Relaxed structures: Sr2Mn2O5

Biaxial strain was applied to Sr2Mn2O5 in the (010) plane. Positive strain is tensile. The atoms and the rest of the lattice relaxed, so that the only stress is the imposed one.

Sr2Mn2O5 (Pbam), spin-polarized, not the ground state, relaxed in PBEsol (GPAW):
{"group": "Pbam", "cell": {"a": 5.499, "b": 10.816, "c": 3.785}, "sites": [["Mn", "4h", 0.239, 0.8768, 0.5], ["O", "2d", 0, 0.5, 0.5], ["O", "4g", 0.2014, 0.8993, 0], ["O", "4h", 0.0284, 0.2336, 0.5], ["Sr", "4g", 0.2154, 0.6332, 0]]}

Sr2Mn2O5 (Pbam), -1.5% biaxial strain in the (010) plane, spin-polarized, not the ground state, relaxed in r2SCAN (VASP):
{"group": "Pbam", "cell": {"a": 5.446, "b": 11.008, "c": 3.749}, "sites": [["Mn", "4h", 0.2399, 0.8762, 0.5], ["O", "2d", 0, 0.5, 0.5], ["O", "4g", 0.1996, 0.9005, 0], ["O", "4h", 0.0247, 0.2346, 0.5], ["Sr", "4g", 0.2165, 0.6328, 0]]}

Sr2Mn2O5 (Pbam), -1.5% biaxial strain in the (010) plane, spin-polarized, not the ground state, relaxed in PBEsol (GPAW):
{"group": "Pbam", "cell": {"a": 5.416, "b": 10.973, "c": 3.729}, "sites": [["Mn", "4h", 0.2375, 0.8768, 0.5], ["O", "2d", 0, 0.5, 0.5], ["O", "4g", 0.1957, 0.9017, 0], ["O", "4h", 0.0268, 0.2358, 0.5], ["Sr", "4g", 0.2161, 0.6325, 0]]}

Sr2Mn2O5 (Pbam), -0.75% biaxial strain in the (010) plane, spin-polarized, not the ground state, relaxed in r2SCAN (VASP):
{"group": "Pbam", "cell": {"a": 5.487, "b": 10.928, "c": 3.778}, "sites": [["Mn", "4h", 0.2404, 0.8763, 0.5], ["O", "2d", 0, 0.5, 0.5], ["O", "4g", 0.2023, 0.8995, 0], ["O", "4h", 0.0255, 0.2334, 0.5], ["Sr", "4g", 0.216, 0.6333, 0]]}

Sr2Mn2O5 (Pbam), -0.75% biaxial strain in the (010) plane, spin-polarized, not the ground state, relaxed in PBEsol (GPAW):
{"group": "Pbam", "cell": {"a": 5.457, "b": 10.896, "c": 3.757}, "sites": [["Mn", "4h", 0.2383, 0.8768, 0.5], ["O", "2d", 0, 0.5, 0.5], ["O", "4g", 0.1984, 0.9006, 0], ["O", "4h", 0.0274, 0.2348, 0.5], ["Sr", "4g", 0.216, 0.6329, 0]]}

Sr2Mn2O5 (Pbam), +0.75% biaxial strain in the (010) plane, spin-polarized, not the ground state, relaxed in r2SCAN (VASP):
{"group": "Pbam", "cell": {"a": 5.57, "b": 10.786, "c": 3.835}, "sites": [["Mn", "4h", 0.2421, 0.876, 0.5], ["O", "2d", 0, 0.5, 0.5], ["O", "4g", 0.2087, 0.8972, 0], ["O", "4h", 0.0267, 0.2308, 0.5], ["Sr", "4g", 0.2148, 0.6337, 0]]}

Sr2Mn2O5 (Pbam), +0.75% biaxial strain in the (010) plane, spin-polarized, not the ground state, relaxed in PBEsol (GPAW):
{"group": "Pbam", "cell": {"a": 5.54, "b": 10.736, "c": 3.814}, "sites": [["Mn", "4h", 0.2398, 0.8767, 0.5], ["O", "2d", 0, 0.5, 0.5], ["O", "4g", 0.205, 0.898, 0], ["O", "4h", 0.0294, 0.2321, 0.5], ["Sr", "4g", 0.2146, 0.6336, 0]]}

Sr2Mn2O5 (Pbam), +1.5% biaxial strain in the (010) plane, spin-polarized, not the ground state, relaxed in r2SCAN (VASP):
{"group": "Pbam", "cell": {"a": 5.612, "b": 10.719, "c": 3.863}, "sites": [["Mn", "4h", 0.2441, 0.8757, 0.5], ["O", "2d", 0, 0.5, 0.5], ["O", "4g", 0.2128, 0.8959, 0], ["O", "4h", 0.0265, 0.2293, 0.5], ["Sr", "4g", 0.2146, 0.6339, 0]]}

Sr2Mn2O5 (Pbam), +1.5% biaxial strain in the (010) plane, spin-polarized, not the ground state, relaxed in PBEsol (GPAW):
{"group": "Pbam", "cell": {"a": 5.581, "b": 10.66, "c": 3.842}, "sites": [["Mn", "4h", 0.2407, 0.8765, 0.5], ["O", "2d", 0, 0.5, 0.5], ["O", "4g", 0.2087, 0.8967, 0], ["O", "4h", 0.0303, 0.2306, 0.5], ["Sr", "4g", 0.2135, 0.6339, 0]]}

Sr2Mn2O5 (Pbam), +1.5% biaxial strain in the (010) plane, other dimensions held, spin-polarized, not the ground state, relaxed in r2SCAN (VASP):
{"group": "Pbam", "cell": {"a": 5.612, "b": 10.859, "c": 3.863}, "sites": [["Mn", "4h", 0.2462, 0.875, 0.5], ["O", "2d", 0, 0.5, 0.5], ["O", "4g", 0.2127, 0.8963, 0], ["O", "4h", 0.0227, 0.2306, 0.5], ["Sr", "4g", 0.2174, 0.6333, 0]]}

Sr2Mn2O5 (Pbam), +1.5% biaxial strain in the (010) plane, other dimensions held, spin-polarized, not the ground state, relaxed in PBEsol (GPAW):
{"group": "Pbam", "cell": {"a": 5.581, "b": 10.816, "c": 3.842}, "sites": [["Mn", "4h", 0.2434, 0.8756, 0.5], ["O", "2d", 0, 0.5, 0.5], ["O", "4g", 0.2087, 0.8971, 0], ["O", "4h", 0.0259, 0.232, 0.5], ["Sr", "4g", 0.2169, 0.633, 0]]}
